Crystal record: In4NSb2As (Pmm2)

This crystal was derived from Ga4NP3 (Pmm2; itself made from GaP by substitution) by replacing P by As, then replacing Ga by In, then replacing 66.7% of the As by Sb in an ordered pattern.

Method
Structure relaxed by r2SCAN in a DFT program. Relaxed separately: the hybrid HSE06 and PBEsol.

Computing times, on virtual CPUs of a shared AMD EPYC server
Method | k-points | One run
r2SCAN | 9×4×6 | 2.3 min on 1 CPU
PBEsol | 9×4×6 | 89 s on 1 CPU
r2SCAN+D3(BJ)-ATM | 9×4×6 | 1.7 min on 1 CPU
HSE06 | 7×3×5 | 79 s on 4 CPUs
One run is the wall time to compute the 8-atom cell from scratch, at fixed geometry with those k-points, plus any analysis of its bands, orbitals and charges, which differs between methods.

The hardness isn't simulated, but is estimated as 0.151 times the shear modulus, by Teter's empirical rule. In tests on known covalent crystals, that was typically within 20% of the measured hardness, and at times 50% off. It leaves out the hardening of real samples by alloying, dopants and other defects. HSE06 tends to make a metal's bands too wide and its moments too large, so a GGA is often nearer to measurement.

Properties
Property | Method and value
Formation energy (eV/atom) | r2SCAN gives −0.049, HSE06 gives 0.022, PBEsol gives 0.087
Volume per atom (Å³) | r2SCAN gives 27.65, HSE06 gives 27.53, PBEsol gives 27.22
Bulk modulus (GPa) | HSE06 gives 57, PBEsol gives 55
Vickers hardness estimate (GPa) | HSE06 gives 3.9, PBEsol gives 3.0

It has no band gap in r2SCAN, and the states at the Fermi level are mainly Sb p and In p. It has none in HSE06 either.

Stability
At 0 K, r2SCAN finds no imaginary vibration at the zone centre. Its r2SCAN energy of mixing from In4NAs3 and In4NSb3 in the Pmm2 structure is +36 meV/atom.

Structure
The crystal is orthorhombic (Pmm2). Its primitive cell in fractional coordinates:
a, b, c = 4.265, 8.669, 5.983 Å; α, β, γ = 90°, 90°, 90°
N 0 0.5 0.2489
Sb 0.5 0.7313 0.7474
Sb 0.5 0.2687 0.7474
As 0 0 0.2431
In 0 0.712 0.0454
In 0.5 0.5 0.4193
In 0 0.288 0.0454
In 0.5 0 0.5031